Relaxed structures: Cd5Zn3S3Se5

In Cd5Zn3S3Se5, one S atom in 9 (site 1 of 3) was replaced by P, As or Te. All runs used one cell of 48 atoms, in which the atoms and the lattice relaxed.

Cd5Zn3S3Se5 (P3m1), relaxed in r2SCAN+rVV10:
{"group": "P3m1", "cell": {"a": 4.089, "c": 27.407}, "sites": [["Cd", "1a", 0, 0, 0.1115], ["Cd", "1a", 0, 0, 0.3814], ["Cd", "1a", 0, 0, 0.6247], ["Cd", "1a", 0, 0, 0.8681], ["Cd", "1b", "1/3", "2/3", 0.2465], ["S", "1a", 0, 0, 0.0195], ["S", "1a", 0, 0, 0.5326], ["S", "1a", 0, 0, 0.776], ["Se", "1a", 0, 0, 0.286], ["Se", "1b", "1/3", "2/3", 0.1512], ["Se", "1b", "1/3", "2/3", 0.4206], ["Se", "1b", "1/3", "2/3", 0.664], ["Se", "1b", "1/3", "2/3", 0.9074], ["Zn", "1b", "1/3", "2/3", 0.5095], ["Zn", "1b", "1/3", "2/3", 0.7529], ["Zn", "1b", "1/3", "2/3", 0.9964]]}

P substituting for S (site 1 of 3) in Cd5Zn3S3Se5 (P3m1), 1 in 9, relaxed in r2SCAN:
{"group": "P31m", "cell": {"a": 7.1, "c": 27.634}, "sites": [["Cd", "1a", 0, 0, 0.1112], ["Cd", "1a", 0, 0, 0.381], ["Cd", "1a", 0, 0, 0.6258], ["Cd", "1a", 0, 0, 0.865], ["Cd", "2b", "1/3", "2/3", 0.1117], ["Cd", "2b", "1/3", "2/3", 0.3815], ["Cd", "2b", "1/3", "2/3", 0.6237], ["Cd", "2b", "1/3", "2/3", 0.8671], ["Cd", "3c", 0, 0.3337, 0.2464], ["P", "1a", 0, 0, 0.7757], ["S", "1a", 0, 0, 0.02], ["S", "1a", 0, 0, 0.533], ["S", "2b", "1/3", "2/3", 0.0204], ["S", "2b", "1/3", "2/3", 0.5317], ["S", "2b", "1/3", "2/3", 0.7758], ["Se", "1a", 0, 0, 0.2859], ["Se", "2b", "1/3", "2/3", 0.2862], ["Se", "3c", 0, 0.3327, 0.9082], ["Se", "3c", 0, 0.3327, 0.4203], ["Se", "3c", 0, 0.333, 0.1516], ["Se", "3c", 0, 0.3366, 0.6637], ["Zn", "3c", 0, 0.3242, 0.7545], ["Zn", "3c", 0, 0.3322, 0.5093], ["Zn", "3c", 0, 0.3343, 0.9962]]}

P substituting for S (site 1 of 3) in Cd5Zn3S3Se5 (P3m1), 1 in 9, relaxed in PBEsol:
{"group": "P31m", "cell": {"a": 7.042, "c": 27.412}, "sites": [["Cd", "1a", 0, 0, 0.111], ["Cd", "1a", 0, 0, 0.3808], ["Cd", "1a", 0, 0, 0.6261], ["Cd", "1a", 0, 0, 0.8647], ["Cd", "2b", "1/3", "2/3", 0.1115], ["Cd", "2b", "1/3", "2/3", 0.3814], ["Cd", "2b", "1/3", "2/3", 0.6234], ["Cd", "2b", "1/3", "2/3", 0.867], ["Cd", "3c", 0, 0.3338, 0.2462], ["P", "1a", 0, 0, 0.7753], ["S", "1a", 0, 0, 0.0199], ["S", "1a", 0, 0, 0.5333], ["S", "2b", "1/3", "2/3", 0.0204], ["S", "2b", "1/3", "2/3", 0.5316], ["S", "2b", "1/3", "2/3", 0.7758], ["Se", "1a", 0, 0, 0.2858], ["Se", "2b", "1/3", "2/3", 0.2862], ["Se", "3c", 0, 0.3323, 0.908], ["Se", "3c", 0, 0.3326, 0.4203], ["Se", "3c", 0, 0.3329, 0.1515], ["Se", "3c", 0, 0.337, 0.6638], ["Zn", "3c", 0, 0.3255, 0.755], ["Zn", "3c", 0, 0.3319, 0.5097], ["Zn", "3c", 0, 0.3344, 0.9965]]}

P substituting for S (site 1 of 3) in Cd5Zn3S3Se5 (P3m1), 1 in 9, relaxed in r2SCAN+rVV10:
{"group": "P31m", "cell": {"a": 7.053, "c": 27.559}, "sites": [["Cd", "1a", 0, 0, 0.1109], ["Cd", "1a", 0, 0, 0.3807], ["Cd", "1a", 0, 0, 0.6259], ["Cd", "1a", 0, 0, 0.8647], ["Cd", "2b", "1/3", "2/3", 0.1114], ["Cd", "2b", "1/3", "2/3", 0.3814], ["Cd", "2b", "1/3", "2/3", 0.6234], ["Cd", "2b", "1/3", "2/3", 0.8668], ["Cd", "3c", 0, 0.3339, 0.2462], ["P", "1a", 0, 0, 0.7755], ["S", "1a", 0, 0, 0.0199], ["S", "1a", 0, 0, 0.5333], ["S", "2b", "1/3", "2/3", 0.0203], ["S", "2b", "1/3", "2/3", 0.5316], ["S", "2b", "1/3", "2/3", 0.7756], ["Se", "1a", 0, 0, 0.286], ["Se", "2b", "1/3", "2/3", 0.2865], ["Se", "3c", 0, 0.3325, 0.4206], ["Se", "3c", 0, 0.3326, 0.9083], ["Se", "3c", 0, 0.3329, 0.1517], ["Se", "3c", 0, 0.337, 0.6639], ["Zn", "3c", 0, 0.3248, 0.7547], ["Zn", "3c", 0, 0.3319, 0.5095], ["Zn", "3c", 0, 0.3344, 0.9963]]}

As substituting for S (site 1 of 3) in Cd5Zn3S3Se5 (P3m1), 1 in 9, relaxed in r2SCAN:
{"group": "P31m", "cell": {"a": 7.117, "c": 27.638}, "sites": [["As", "1a", 0, 0, 0.7754], ["Cd", "1a", 0, 0, 0.1116], ["Cd", "1a", 0, 0, 0.3807], ["Cd", "1a", 0, 0, 0.626], ["Cd", "1a", 0, 0, 0.8676], ["Cd", "2b", "1/3", "2/3", 0.1124], ["Cd", "2b", "1/3", "2/3", 0.3814], ["Cd", "2b", "1/3", "2/3", 0.6226], ["Cd", "2b", "1/3", "2/3", 0.8678], ["Cd", "3c", 0, 0.3338, 0.2467], ["S", "1a", 0, 0, 0.0203], ["S", "1a", 0, 0, 0.533], ["S", "2b", "1/3", "2/3", 0.0211], ["S", "2b", "1/3", "2/3", 0.5309], ["S", "2b", "1/3", "2/3", 0.776], ["Se", "1a", 0, 0, 0.2857], ["Se", "2b", "1/3", "2/3", 0.2862], ["Se", "3c", 0, 0.3324, 0.4199], ["Se", "3c", 0, 0.3327, 0.1518], ["Se", "3c", 0, 0.3346, 0.9089], ["Se", "3c", 0, 0.3381, 0.6628], ["Zn", "3c", 0, 0.3315, 0.5088], ["Zn", "3c", 0, 0.3349, 0.997], ["Zn", "3c", 0, 0.3355, 0.7533]]}

As substituting for S (site 1 of 3) in Cd5Zn3S3Se5 (P3m1), 1 in 9, relaxed in PBEsol:
{"group": "P31m", "cell": {"a": 7.059, "c": 27.414}, "sites": [["As", "1a", 0, 0, 0.7749], ["Cd", "1a", 0, 0, 0.1114], ["Cd", "1a", 0, 0, 0.3805], ["Cd", "1a", 0, 0, 0.6262], ["Cd", "1a", 0, 0, 0.8672], ["Cd", "2b", "1/3", "2/3", 0.1122], ["Cd", "2b", "1/3", "2/3", 0.3814], ["Cd", "2b", "1/3", "2/3", 0.6224], ["Cd", "2b", "1/3", "2/3", 0.8678], ["Cd", "3c", 0, 0.3339, 0.2465], ["S", "1a", 0, 0, 0.0202], ["S", "1a", 0, 0, 0.5332], ["S", "2b", "1/3", "2/3", 0.021], ["S", "2b", "1/3", "2/3", 0.5308], ["S", "2b", "1/3", "2/3", 0.7761], ["Se", "1a", 0, 0, 0.2856], ["Se", "2b", "1/3", "2/3", 0.2861], ["Se", "3c", 0, 0.3323, 0.4199], ["Se", "3c", 0, 0.3326, 0.1517], ["Se", "3c", 0, 0.3341, 0.9087], ["Se", "3c", 0, 0.3386, 0.6629], ["Zn", "3c", 0, 0.3313, 0.5092], ["Zn", "3c", 0, 0.335, 0.9972], ["Zn", "3c", 0, 0.337, 0.7537]]}

As substituting for S (site 1 of 3) in Cd5Zn3S3Se5 (P3m1), 1 in 9, relaxed in r2SCAN+rVV10:
{"group": "P31m", "cell": {"a": 7.073, "c": 27.546}, "sites": [["As", "1a", 0, 0, 0.7752], ["Cd", "1a", 0, 0, 0.1112], ["Cd", "1a", 0, 0, 0.3805], ["Cd", "1a", 0, 0, 0.6261], ["Cd", "1a", 0, 0, 0.8675], ["Cd", "2b", "1/3", "2/3", 0.112], ["Cd", "2b", "1/3", "2/3", 0.3814], ["Cd", "2b", "1/3", "2/3", 0.6225], ["Cd", "2b", "1/3", "2/3", 0.8675], ["Cd", "3c", 0, 0.334, 0.2464], ["S", "1a", 0, 0, 0.0201], ["S", "1a", 0, 0, 0.5332], ["S", "2b", "1/3", "2/3", 0.0209], ["S", "2b", "1/3", "2/3", 0.5309], ["S", "2b", "1/3", "2/3", 0.7759], ["Se", "1a", 0, 0, 0.2858], ["Se", "2b", "1/3", "2/3", 0.2864], ["Se", "3c", 0, 0.3323, 0.4203], ["Se", "3c", 0, 0.3326, 0.1518], ["Se", "3c", 0, 0.3347, 0.9089], ["Se", "3c", 0, 0.3383, 0.6631], ["Zn", "3c", 0, 0.3314, 0.5091], ["Zn", "3c", 0, 0.3349, 0.9969], ["Zn", "3c", 0, 0.336, 0.7535]]}

Te substituting for S (site 1 of 3) in Cd5Zn3S3Se5 (P3m1), 1 in 9, relaxed in r2SCAN:
{"group": "P31m", "cell": {"a": 7.167, "c": 27.575}, "sites": [["Cd", "1a", 0, 0, 0.1123], ["Cd", "1a", 0, 0, 0.3807], ["Cd", "1a", 0, 0, 0.6254], ["Cd", "1a", 0, 0, 0.8783], ["Cd", "2b", "1/3", "2/3", 0.1141], ["Cd", "2b", "1/3", "2/3", 0.3813], ["Cd", "2b", "1/3", "2/3", 0.6213], ["Cd", "2b", "1/3", "2/3", 0.8685], ["Cd", "3c", 0, 0.3336, 0.2474], ["S", "1a", 0, 0, 0.0202], ["S", "1a", 0, 0, 0.5324], ["S", "2b", "1/3", "2/3", 0.022], ["S", "2b", "1/3", "2/3", 0.5298], ["S", "2b", "1/3", "2/3", 0.7758], ["Se", "1a", 0, 0, 0.2854], ["Se", "2b", "1/3", "2/3", 0.2857], ["Se", "3c", 0, 0.3318, 0.1519], ["Se", "3c", 0, 0.3324, 0.419], ["Se", "3c", 0, 0.3388, 0.661], ["Se", "3c", 0, 0.3418, 0.9098], ["Te", "1a", 0, 0, 0.7774], ["Zn", "3c", 0, 0.3314, 0.5078], ["Zn", "3c", 0, 0.337, 0.9986], ["Zn", "3c", 0, 0.3601, 0.7498]]}

Te substituting for S (site 1 of 3) in Cd5Zn3S3Se5 (P3m1), 1 in 9, relaxed in PBEsol:
{"group": "P31m", "cell": {"a": 7.111, "c": 27.347}, "sites": [["Cd", "1a", 0, 0, 0.1122], ["Cd", "1a", 0, 0, 0.3805], ["Cd", "1a", 0, 0, 0.6255], ["Cd", "1a", 0, 0, 0.8779], ["Cd", "2b", "1/3", "2/3", 0.114], ["Cd", "2b", "1/3", "2/3", 0.3812], ["Cd", "2b", "1/3", "2/3", 0.6211], ["Cd", "2b", "1/3", "2/3", 0.8685], ["Cd", "3c", 0, 0.3336, 0.2473], ["S", "1a", 0, 0, 0.0202], ["S", "1a", 0, 0, 0.5325], ["S", "2b", "1/3", "2/3", 0.022], ["S", "2b", "1/3", "2/3", 0.5297], ["S", "2b", "1/3", "2/3", 0.776], ["Se", "1a", 0, 0, 0.2853], ["Se", "2b", "1/3", "2/3", 0.2857], ["Se", "3c", 0, 0.3318, 0.1518], ["Se", "3c", 0, 0.3324, 0.4189], ["Se", "3c", 0, 0.3389, 0.6609], ["Se", "3c", 0, 0.3415, 0.9097], ["Te", "1a", 0, 0, 0.7771], ["Zn", "3c", 0, 0.3313, 0.5081], ["Zn", "3c", 0, 0.3367, 0.9989], ["Zn", "3c", 0, 0.3606, 0.7501]]}

Te substituting for S (site 1 of 3) in Cd5Zn3S3Se5 (P3m1), 1 in 9, relaxed in r2SCAN+rVV10:
{"group": "P31m", "cell": {"a": 7.123, "c": 27.487}, "sites": [["Cd", "1a", 0, 0, 0.1119], ["Cd", "1a", 0, 0, 0.3805], ["Cd", "1a", 0, 0, 0.6254], ["Cd", "1a", 0, 0, 0.8782], ["Cd", "2b", "1/3", "2/3", 0.1138], ["Cd", "2b", "1/3", "2/3", 0.3812], ["Cd", "2b", "1/3", "2/3", 0.6211], ["Cd", "2b", "1/3", "2/3", 0.8682], ["Cd", "3c", 0, 0.3337, 0.2472], ["S", "1a", 0, 0, 0.02], ["S", "1a", 0, 0, 0.5325], ["S", "2b", "1/3", "2/3", 0.022], ["S", "2b", "1/3", "2/3", 0.5297], ["S", "2b", "1/3", "2/3", 0.7758], ["Se", "1a", 0, 0, 0.2855], ["Se", "2b", "1/3", "2/3", 0.2859], ["Se", "3c", 0, 0.3316, 0.152], ["Se", "3c", 0, 0.3323, 0.4193], ["Se", "3c", 0, 0.3389, 0.6611], ["Se", "3c", 0, 0.3423, 0.9099], ["Te", "1a", 0, 0, 0.7775], ["Zn", "3c", 0, 0.3313, 0.508], ["Zn", "3c", 0, 0.337, 0.9986], ["Zn", "3c", 0, 0.3603, 0.7499]]}
